Orthorhombic HgMg3S2Se2 from first principles

HgMg3S2Se2 was modelled from CdZn3S2Se2 (Cmm2; itself made from CdZn3S4 by substitution) by replacing Zn by Mg, then replacing Cd by Hg.

How was it computed?
PBEsol: plane-wave DFT (VASP), gave the structure
HSE06@PBE: hybrid DFT (GPAW), at the PBEsol geometry
PET-OMat-S: machine-learned potential, relaxed for itself

Computing times, on virtual CPUs of a shared server
Method | k-points | One run
PBEsol (VASP) | 4×4×4 | not given
r2SCAN+D3(BJ) (VASP) | 4×4×4 | not given
HSE06@PBE (GPAW) | 2×2×2 | 57 s on 2 CPUs
PET-OMat-S | n/a | under 1 s on 1 CPU
One run is the wall time to compute the 8-atom cell from scratch, at fixed geometry with those k-points, plus any analysis of its bands, orbitals and charges, which differs between methods.

Spin-orbit coupling is left out of the properties listed below, though the crystal holds Hg. The formation energy's elemental references include the S8 molecule.

What does the calculation predict?
Band gap (eV): PBEsol gives 1.47, HSE06@PBE gives 2.48
Formation energy (eV/atom): PBEsol gives −1.021, PET-OMat-S gives −1.030
Volume per atom (Å³): PBEsol gives 24.93, PET-OMat-S gives 25.86
Mean static permittivity: PBEsol gives 9.4
Bulk modulus (GPa): PBEsol gives 53, PET-OMat-S gives 48
Harmonic-mean electron mass (m_e): PBEsol gives 0.165

In PBEsol the gap is direct; the valence edge is mainly Se p. Local-orbital optB88-vdW in the program CP2K has no result, as it failed a test of convergence.

What is known of its stability?
At 0 K, PBEsol finds no imaginary vibration at the zone centre.

Where are the atoms?
The crystal is orthorhombic (Cmm2). Its primitive cell in extended XYZ format, in Å:
8
Lattice="-0.0095 5.845 0 5.845 -0.0017 0 0 0 -5.8384" pbc="T T T"
S 4.348 1.494 -1.508
S 1.488 4.35 -1.508
Mg -0.005 2.922 -2.839
Mg 2.922 -0.001 -2.839
Mg 2.918 2.922 -0.113
Se 4.32 4.325 -4.34
Se 1.516 1.518 -4.34
Hg 0 0 -0.03